Relaxed structures: AuSn

In AuSn, every Sn atom was replaced by Si, Pb or Bi. Each began in the structure of AuSn, and the atoms and the lattice relaxed within its symmetry.

AuSn (P63/mmc), relaxed in WC (GPAW):
{"group": "P6_3/mmc", "cell": {"a": 4.333, "c": 5.596}, "sites": [["Au", "2a", 0, 0, 0], ["Sn", "2c", "1/3", "2/3", 0.25]]}

AuSn (P63/mmc), relaxed in r2SCAN-L (VASP):
{"group": "P6_3/mmc", "cell": {"a": 4.391, "c": 5.676}, "sites": [["Au", "2a", 0, 0, 0], ["Sn", "2c", "1/3", "2/3", 0.25]]}

AuSn (P63/mmc), relaxed in r2SCAN+SOC (our DFT code):
{"group": "P6_3/mmc", "cell": {"a": 4.348, "c": 5.567}, "sites": [["Au", "2a", 0, 0, 0], ["Sn", "2c", "1/3", "2/3", 0.25]]}

AuSn (P63/mmc), relaxed in HISS+SOC (our DFT code):
{"group": "P6_3/mmc", "cell": {"a": 4.334, "c": 5.538}, "sites": [["Au", "2a", 0, 0, 0], ["Sn", "2c", "1/3", "2/3", 0.25]]}

AuSn (P63/mmc), relaxed in optB88-vdW (CP2K):
{"group": "P6_3/mmc", "cell": {"a": 4.476, "c": 5.698}, "sites": [["Au", "2a", 0, 0, 0], ["Sn", "2c", "1/3", "2/3", 0.25]]}

AuSi (P63/mmc), unstable to distortion according to a learned potential, relaxed in r2SCAN (our DFT code):
{"group": "P6_3/mmc", "cell": {"a": 3.89, "c": 5.468}, "sites": [["Au", "2a", 0, 0, 0], ["Si", "2c", "1/3", "2/3", 0.25]]}

AuSi (P63/mmc), unstable to distortion according to a learned potential, relaxed in PBEsol (our DFT code):
{"group": "P6_3/mmc", "cell": {"a": 3.87, "c": 5.438}, "sites": [["Au", "2a", 0, 0, 0], ["Si", "2c", "1/3", "2/3", 0.25]]}

AuSi (P63/mmc), unstable to distortion according to a learned potential, relaxed in WC (GPAW):
{"group": "P6_3/mmc", "cell": {"a": 3.884, "c": 5.497}, "sites": [["Au", "2a", 0, 0, 0], ["Si", "2c", "1/3", "2/3", 0.25]]}

AuSi (P63/mmc), unstable to distortion according to a learned potential, relaxed in r2SCAN-L (VASP):
{"group": "P6_3/mmc", "cell": {"a": 3.906, "c": 5.574}, "sites": [["Au", "2a", 0, 0, 0], ["Si", "2c", "1/3", "2/3", 0.25]]}

AuSi (P63/mmc), unstable to distortion according to a learned potential, relaxed in r2SCAN+SOC (our DFT code):
{"group": "P6_3/mmc", "cell": {"a": 3.882, "c": 5.44}, "sites": [["Au", "2a", 0, 0, 0], ["Si", "2c", "1/3", "2/3", 0.25]]}

AuSi (P63/mmc), unstable to distortion according to a learned potential, relaxed in HSE06 (our DFT code):
{"group": "P6_3/mmc", "cell": {"a": 3.884, "c": 5.474}, "sites": [["Au", "2a", 0, 0, 0], ["Si", "2c", "1/3", "2/3", 0.25]]}

AuSi (P63/mmc), unstable to distortion according to a learned potential, relaxed in HISS+SOC (our DFT code):
{"group": "P6_3/mmc", "cell": {"a": 3.86, "c": 5.432}, "sites": [["Au", "2a", 0, 0, 0], ["Si", "2c", "1/3", "2/3", 0.25]]}

AuSi (P63/mmc), unstable to distortion according to a learned potential, relaxed in optB88-vdW (CP2K):
{"group": "P6_3/mmc", "cell": {"a": 3.926, "c": 5.582}, "sites": [["Au", "2a", 0, 0, 0], ["Si", "2c", "1/3", "2/3", 0.25]]}

AuPb (P63/mmc), relaxed in PBEsol (our DFT code):
{"group": "P6_3/mmc", "cell": {"a": 4.527, "c": 5.591}, "sites": [["Au", "2a", 0, 0, 0], ["Pb", "2c", "1/3", "2/3", 0.25]]}

AuPb (P63/mmc), relaxed in WC (GPAW):
{"group": "P6_3/mmc", "cell": {"a": 4.521, "c": 5.637}, "sites": [["Au", "2a", 0, 0, 0], ["Pb", "2c", "1/3", "2/3", 0.25]]}

AuPb (P63/mmc), relaxed in r2SCAN-L (VASP):
{"group": "P6_3/mmc", "cell": {"a": 4.601, "c": 5.734}, "sites": [["Au", "2a", 0, 0, 0], ["Pb", "2c", "1/3", "2/3", 0.25]]}

AuPb (P63/mmc), relaxed in r2SCAN+SOC (our DFT code):
{"group": "P6_3/mmc", "cell": {"a": 4.55, "c": 5.612}, "sites": [["Au", "2a", 0, 0, 0], ["Pb", "2c", "1/3", "2/3", 0.25]]}

AuPb (P63/mmc), relaxed in HSE06 (our DFT code):
{"group": "P6_3/mmc", "cell": {"a": 4.568, "c": 5.625}, "sites": [["Au", "2a", 0, 0, 0], ["Pb", "2c", "1/3", "2/3", 0.25]]}

AuPb (P63/mmc), relaxed in HISS+SOC (our DFT code):
{"group": "P6_3/mmc", "cell": {"a": 4.53, "c": 5.59}, "sites": [["Au", "2a", 0, 0, 0], ["Pb", "2c", "1/3", "2/3", 0.25]]}

AuPb (P63/mmc), relaxed in optB88-vdW (CP2K):
{"group": "P6_3/mmc", "cell": {"a": 4.689, "c": 5.727}, "sites": [["Au", "2a", 0, 0, 0], ["Pb", "2c", "1/3", "2/3", 0.25]]}

AuBi (P63/mmc), relaxed in r2SCAN (our DFT code):
{"group": "P6_3/mmc", "cell": {"a": 4.602, "c": 5.593}, "sites": [["Au", "2a", 0, 0, 0], ["Bi", "2c", "1/3", "2/3", 0.25]]}

AuBi (P63/mmc), relaxed in PBEsol (our DFT code):
{"group": "P6_3/mmc", "cell": {"a": 4.57, "c": 5.531}, "sites": [["Au", "2a", 0, 0, 0], ["Bi", "2c", "1/3", "2/3", 0.25]]}

AuBi (P63/mmc), relaxed in WC (GPAW):
{"group": "P6_3/mmc", "cell": {"a": 4.571, "c": 5.577}, "sites": [["Au", "2a", 0, 0, 0], ["Bi", "2c", "1/3", "2/3", 0.25]]}

AuBi (P63/mmc), relaxed in r2SCAN-L (VASP):
{"group": "P6_3/mmc", "cell": {"a": 4.629, "c": 5.65}, "sites": [["Au", "2a", 0, 0, 0], ["Bi", "2c", "1/3", "2/3", 0.25]]}

AuBi (P63/mmc), relaxed in r2SCAN+SOC (our DFT code):
{"group": "P6_3/mmc", "cell": {"a": 4.627, "c": 5.56}, "sites": [["Au", "2a", 0, 0, 0], ["Bi", "2c", "1/3", "2/3", 0.25]]}

AuBi (P63/mmc), relaxed in HSE06 (our DFT code):
{"group": "P6_3/mmc", "cell": {"a": 4.592, "c": 5.597}, "sites": [["Au", "2a", 0, 0, 0], ["Bi", "2c", "1/3", "2/3", 0.25]]}

AuBi (P63/mmc), relaxed in HISS+SOC (our DFT code):
{"group": "P6_3/mmc", "cell": {"a": 4.594, "c": 5.583}, "sites": [["Au", "2a", 0, 0, 0], ["Bi", "2c", "1/3", "2/3", 0.25]]}

AuBi (P63/mmc), relaxed in optB88-vdW (CP2K):
{"group": "P6_3/mmc", "cell": {"a": 4.697, "c": 5.653}, "sites": [["Au", "2a", 0, 0, 0], ["Bi", "2c", "1/3", "2/3", 0.25]]}

AuPb (P63/mmc), held on the lattice of AuSn, relaxed in r2SCAN (our DFT code):
{"group": "P6_3/mmc", "cell": {"a": 4.357, "c": 5.595}, "sites": [["Au", "2a", 0, 0, 0], ["Pb", "2c", "1/3", "2/3", 0.25]]}

AuPb (P63/mmc), held on the lattice of AuSn, relaxed in PBEsol (our DFT code):
{"group": "P6_3/mmc", "cell": {"a": 4.336, "c": 5.54}, "sites": [["Au", "2a", 0, 0, 0], ["Pb", "2c", "1/3", "2/3", 0.25]]}

AuPb (P63/mmc), held on the lattice of AuSn, relaxed in WC (GPAW):
{"group": "P6_3/mmc", "cell": {"a": 4.333, "c": 5.596}, "sites": [["Au", "2a", 0, 0, 0], ["Pb", "2c", "1/3", "2/3", 0.25]]}

AuPb (P63/mmc), held on the lattice of AuSn, relaxed in r2SCAN-L (VASP):
{"group": "P6_3/mmc", "cell": {"a": 4.39, "c": 5.676}, "sites": [["Au", "2a", 0, 0, 0], ["Pb", "2c", "1/3", "2/3", 0.25]]}

AuPb (P63/mmc), held on the lattice of AuSn, relaxed in r2SCAN+SOC (our DFT code):
{"group": "P6_3/mmc", "cell": {"a": 4.348, "c": 5.567}, "sites": [["Au", "2a", 0, 0, 0], ["Pb", "2c", "1/3", "2/3", 0.25]]}

AuPb (P63/mmc), held on the lattice of AuSn, relaxed in HSE06 (our DFT code):
{"group": "P6_3/mmc", "cell": {"a": 4.364, "c": 5.582}, "sites": [["Au", "2a", 0, 0, 0], ["Pb", "2c", "1/3", "2/3", 0.25]]}

AuPb (P63/mmc), held on the lattice of AuSn, relaxed in HISS+SOC (our DFT code):
{"group": "P6_3/mmc", "cell": {"a": 4.334, "c": 5.538}, "sites": [["Au", "2a", 0, 0, 0], ["Pb", "2c", "1/3", "2/3", 0.25]]}

AuPb (P63/mmc), held on the lattice of AuSn, relaxed in optB88-vdW (CP2K):
{"group": "P6_3/mmc", "cell": {"a": 4.476, "c": 5.698}, "sites": [["Au", "2a", 0, 0, 0], ["Pb", "2c", "1/3", "2/3", 0.25]]}
